Relaxed structures: Cu2ZnGeS4

In Cu2ZnGeS4, one Ge atom in 4 was replaced by B or Bi. All runs used one cell of 32 atoms, in which the atoms and the lattice relaxed.

B substituting for Ge in Cu2ZnGeS4 (I-42m), 1 in 4, relaxed in r2SCAN (VASP):
{"group": "I-4m2", "cell": {"a": 7.366, "c": 21.121}, "sites": [["B", "2b", 0, 0, 0.5], ["Cu", "16j", 0.2383, 0.245, 0.621], ["Ge", "2a", 0, 0, 0], ["Ge", "2c", 0, 0.5, 0.25], ["Ge", "2d", 0, 0.5, 0.75], ["S", "8i", 0, 0.2171, 0.5544], ["S", "8i", 0, 0.2424, 0.0641], ["S", "8i", 0, 0.2542, 0.3131], ["S", "8i", 0, 0.2616, 0.8165], ["Zn", "4e", 0, 0, 0.2465], ["Zn", "4f", 0, 0.5, 0.5015]]}

B substituting for Ge in Cu2ZnGeS4 (I-42m), 1 in 4, relaxed in PBEsol (VASP):
{"group": "I-4m2", "cell": {"a": 7.329, "c": 20.947}, "sites": [["B", "2b", 0, 0, 0.5], ["Cu", "16j", 0.2385, 0.2449, 0.6212], ["Ge", "2a", 0, 0, 0], ["Ge", "2c", 0, 0.5, 0.25], ["Ge", "2d", 0, 0.5, 0.75], ["S", "8i", 0, 0.2171, 0.5547], ["S", "8i", 0, 0.2441, 0.0649], ["S", "8i", 0, 0.2522, 0.3138], ["S", "8i", 0, 0.2606, 0.8176], ["Zn", "4e", 0, 0, 0.246], ["Zn", "4f", 0, 0.5, 0.5015]]}

B substituting for Ge in Cu2ZnGeS4 (I-42m), 1 in 4, relaxed in BEEF-vdW (VASP):
{"group": "I-4m2", "cell": {"a": 7.48, "c": 21.517}, "sites": [["B", "2b", 0, 0, 0.5], ["Cu", "16j", 0.2371, 0.2444, 0.6208], ["Ge", "2a", 0, 0, 0], ["Ge", "2c", 0, 0.5, 0.25], ["Ge", "2d", 0, 0.5, 0.75], ["S", "8i", 0, 0.2152, 0.5535], ["S", "8i", 0, 0.2412, 0.0641], ["S", "8i", 0, 0.2546, 0.3128], ["S", "8i", 0, 0.2622, 0.8162], ["Zn", "4e", 0, 0, 0.2465], ["Zn", "4f", 0, 0.5, 0.5007]]}

Bi substituting for Ge in Cu2ZnGeS4 (I-42m), 1 in 4, relaxed in r2SCAN (VASP):
{"group": "I-4m2", "cell": {"a": 7.545, "c": 21.518}, "sites": [["Bi", "2b", 0, 0, 0.5], ["Cu", "16j", 0.2424, 0.2437, 0.1277], ["Ge", "2a", 0, 0, 0], ["Ge", "2c", 0, 0.5, 0.25], ["Ge", "2d", 0, 0.5, 0.75], ["S", "8i", 0, 0.2428, 0.0624], ["S", "8i", 0, 0.2502, 0.8087], ["S", "8i", 0, 0.2636, 0.315], ["S", "8i", 0, 0.2728, 0.5744], ["Zn", "4e", 0, 0, 0.2562], ["Zn", "4f", 0, 0.5, 0.5027]]}

Bi substituting for Ge in Cu2ZnGeS4 (I-42m), 1 in 4, relaxed in PBEsol (VASP):
{"group": "I-4m2", "cell": {"a": 7.508, "c": 21.318}, "sites": [["Bi", "2b", 0, 0, 0.5], ["Cu", "16j", 0.2429, 0.2439, 0.1276], ["Ge", "2a", 0, 0, 0], ["Ge", "2c", 0, 0.5, 0.25], ["Ge", "2d", 0, 0.5, 0.75], ["S", "8i", 0, 0.2437, 0.0636], ["S", "8i", 0, 0.2487, 0.8095], ["S", "8i", 0, 0.262, 0.316], ["S", "8i", 0, 0.2745, 0.5744], ["Zn", "4e", 0, 0, 0.2562], ["Zn", "4f", 0, 0.5, 0.5014]]}

Bi substituting for Ge in Cu2ZnGeS4 (I-42m), 1 in 4, relaxed in BEEF-vdW (VASP):
{"group": "I-4m2", "cell": {"a": 7.673, "c": 21.911}, "sites": [["Bi", "2b", 0, 0, 0.5], ["Cu", "16j", 0.2433, 0.244, 0.1275], ["Ge", "2a", 0, 0, 0], ["Ge", "2c", 0, 0.5, 0.25], ["Ge", "2d", 0, 0.5, 0.75], ["S", "8i", 0, 0.2424, 0.0622], ["S", "8i", 0, 0.2513, 0.8088], ["S", "8i", 0, 0.2635, 0.3146], ["S", "8i", 0, 0.2715, 0.5736], ["Zn", "4e", 0, 0, 0.2556], ["Zn", "4f", 0, 0.5, 0.5027]]}
